Relaxed structures: Nd2Ni2GeSi

In Nd2Ni2GeSi, every Nd atom was replaced by Sc or Gd. Each began in the structure of Nd2Ni2GeSi, and the atoms and the lattice relaxed within its symmetry.

Nd2Ni2GeSi (P-6m2), spin-polarized, relaxed in PBEsol (VASP):
{"group": "P-6m2", "cell": {"a": 4.074, "c": 7.814}, "sites": [["Ge", "1d", "1/3", "2/3", 0.5], ["Nd", "2g", 0, 0, 0.2478], ["Ni", "1c", "1/3", "2/3", 0], ["Ni", "1f", "2/3", "1/3", 0.5], ["Si", "1e", "2/3", "1/3", 0]]}

Nd2Ni2GeSi (P-6m2), spin-polarized, relaxed in PBEsol+U (our DFT code):
{"group": "P-6m2", "cell": {"a": 4.017, "c": 8.27}, "sites": [["Ge", "1d", "1/3", "2/3", 0.5], ["Nd", "2g", 0, 0, 0.2472], ["Ni", "1c", "1/3", "2/3", 0], ["Ni", "1f", "2/3", "1/3", 0.5], ["Si", "1e", "2/3", "1/3", 0]]}

Sc2Ni2GeSi (P-6m2), unstable to distortion according to a learned potential, relaxed in PBEsol+U (our DFT code):
{"group": "P-6m2", "cell": {"a": 4.058, "c": 6.235}, "sites": [["Ge", "1d", "1/3", "2/3", 0.5], ["Ni", "1c", "1/3", "2/3", 0], ["Ni", "1f", "2/3", "1/3", 0.5], ["Sc", "2g", 0, 0, 0.2481], ["Si", "1e", "2/3", "1/3", 0]]}

Sc2Ni2GeSi (P-6m2), unstable to distortion according to a learned potential, relaxed in r2SCAN (our DFT code):
{"group": "P-6m2", "cell": {"a": 4.067, "c": 6.353}, "sites": [["Ge", "1d", "1/3", "2/3", 0.5], ["Ni", "1c", "1/3", "2/3", 0], ["Ni", "1f", "2/3", "1/3", 0.5], ["Sc", "2g", 0, 0, 0.2477], ["Si", "1e", "2/3", "1/3", 0]]}

Gd2Ni2GeSi (P-6m2), spin-polarized, relaxed in PBEsol+U (our DFT code):
{"group": "P-6m2", "cell": {"a": 4.042, "c": 7.723}, "sites": [["Gd", "2g", 0, 0, 0.2475], ["Ge", "1d", "1/3", "2/3", 0.5], ["Ni", "1c", "1/3", "2/3", 0], ["Ni", "1f", "2/3", "1/3", 0.5], ["Si", "1e", "2/3", "1/3", 0]]}

Gd2Ni2GeSi (P-6m2), spin-polarized, relaxed in r2SCAN (our DFT code):
{"group": "P-6m2", "cell": {"a": 4.006, "c": 8.138}, "sites": [["Gd", "2g", 0, 0, 0.2466], ["Ge", "1d", "1/3", "2/3", 0.5], ["Ni", "1c", "1/3", "2/3", 0], ["Ni", "1f", "2/3", "1/3", 0.5], ["Si", "1e", "2/3", "1/3", 0]]}

Sc2Ni2GeSi (P-6m2), held on the lattice of Nd2Ni2GeSi, relaxed in PBEsol (VASP):
{"group": "P-6m2", "cell": {"a": 4.073, "c": 7.814}, "sites": [["Ge", "1d", "1/3", "2/3", 0.5], ["Ni", "1c", "1/3", "2/3", 0], ["Ni", "1f", "2/3", "1/3", 0.5], ["Sc", "2g", 0, 0, 0.2422], ["Si", "1e", "2/3", "1/3", 0]]}

Sc2Ni2GeSi (P-6m2), held on the lattice of Nd2Ni2GeSi, relaxed in PBEsol+U (our DFT code):
{"group": "P-6m2", "cell": {"a": 4.017, "c": 8.27}, "sites": [["Ge", "1d", "1/3", "2/3", 0.5], ["Ni", "1c", "1/3", "2/3", 0], ["Ni", "1f", "2/3", "1/3", 0.5], ["Sc", "2g", 0, 0, 0.2354], ["Si", "1e", "2/3", "1/3", 0]]}

Sc2Ni2GeSi (P-6m2), held on the lattice of Nd2Ni2GeSi, relaxed in r2SCAN (our DFT code):
{"group": "P-6m2", "cell": {"a": 4.05, "c": 8.374}, "sites": [["Ge", "1d", "1/3", "2/3", 0.5], ["Ni", "1c", "1/3", "2/3", 0], ["Ni", "1f", "2/3", "1/3", 0.5], ["Sc", "2g", 0, 0, 0.2341], ["Si", "1e", "2/3", "1/3", 0]]}
